Crystal record: Sn2GeSi4 (R3m)

The starting structure is that of Si (Fd-3m), with 1/7 of the Si replaced by Ge and 2/7 of the Si replaced by Sn in one ordered arrangement.

Method
VASP relaxed the cell in PBE, with PBE PAW potentials (Si, Ge_d, Sn_d), a 500 eV cutoff, Gaussian smearing of 0.1 eV. A copy was also relaxed with the machine-learned potential SevenNet-0.

Computing times, on virtual CPUs of a shared server
Method | k-points | One run
PBE (VASP) | 8×8×8 | 3.8 min on 8 CPUs
SevenNet-0 | n/a | under 1 s on 1 CPU
One run is the wall time to compute the 14-atom cell from scratch, at fixed geometry with those k-points, plus any analysis of its bands, orbitals and charges, which differs between methods.

A machine-learned potential finds that this structure, once disturbed, distorts and gains at least 8 meV per atom. The density of states is a broadened average over interpolated bands, and can be 20% or more from the value at the Fermi level itself.

Properties
Formation energy (eV/atom): PBE gives 0.160, SevenNet-0 gives 0.103
Volume per atom (Å³): PBE gives 24.89, SevenNet-0 gives 24.41
Bulk modulus (GPa): SevenNet-0 gives 59
Density of states within 0.4 eV of E_F (states/eV per atom): PBE gives 0.15

It has no band gap in PBE, and the states at the Fermi level are mainly Si s, Sn p and Si p.

Stability
At 0 K, SevenNet-0 finds it unstable, with imaginary vibration in a supercell of 56 atoms (down to 41i cm⁻¹). In PBE it is unstable against its elements.

Structure
Trigonal, R3m (No. 160, hexagonal axes), with a = 4.102 Å, c = 71.730 Å
Si 3a (0, 0, 0.0381), 3a (0, 0, 0.3620), 3a (0, 0, 0.7549), 3a (0, 0, 0.7877), 3a (0, 0, 0.1753), 3a (0, 0, 0.4989), 3a (0, 0, 0.6028), 3a (0, 0, 0.9267)
Ge 3a (0, 0, 0.4649), 3a (0, 0, 0.2090)
Sn 3a (0, 0, 0.0748), 3a (0, 0, 0.8901), 3a (0, 0, 0.3256), 3a (0, 0, 0.6393)